Relaxed structures: LiAg2Sn

In LiAg2Sn, every Ag atom was replaced by Ga or Pb. Each began in the structure of LiAg2Sn, and the atoms and the lattice relaxed within its symmetry.

LiAg2Sn (Fm-3m), relaxed in rev-vdW-DF2 (CP2K):
{"group": "Fm-3m", "cell": {"a": 6.719}, "sites": [["Ag", "8c", 0.25, 0.25, 0.25], ["Li", "4a", 0, 0, 0], ["Sn", "4b", 0, 0, 0.5]]}

LiGa2Sn (Fm-3m), unstable to distortion according to a learned potential, relaxed in rev-vdW-DF2 (CP2K):
{"group": "Fm-3m", "cell": {"a": 7.031}, "sites": [["Ga", "8c", 0.25, 0.25, 0.25], ["Li", "4a", 0, 0, 0], ["Sn", "4b", 0, 0, 0.5]]}

LiPb2Sn (Fm-3m), unstable to distortion according to a learned potential, relaxed in r2SCAN (GPAW):
{"group": "Fm-3m", "cell": {"a": 7.558}, "sites": [["Li", "4a", 0, 0, 0], ["Pb", "8c", 0.25, 0.25, 0.25], ["Sn", "4b", 0, 0, 0.5]]}

LiPb2Sn (Fm-3m), unstable to distortion according to a learned potential, relaxed in rev-vdW-DF2 (CP2K):
{"group": "Fm-3m", "cell": {"a": 7.749}, "sites": [["Li", "4a", 0, 0, 0], ["Pb", "8c", 0.25, 0.25, 0.25], ["Sn", "4b", 0, 0, 0.5]]}

LiGa2Sn (Fm-3m), held on the lattice of LiAg2Sn, relaxed in PBEsol (VASP):
{"group": "Fm-3m", "cell": {"a": 6.549}, "sites": [["Ga", "8c", 0.25, 0.25, 0.25], ["Li", "4a", 0, 0, 0], ["Sn", "4b", 0, 0, 0.5]]}

LiGa2Sn (Fm-3m), held on the lattice of LiAg2Sn, relaxed in rev-vdW-DF2 (CP2K):
{"group": "Fm-3m", "cell": {"a": 6.719}, "sites": [["Ga", "8c", 0.25, 0.25, 0.25], ["Li", "4a", 0, 0, 0], ["Sn", "4b", 0, 0, 0.5]]}
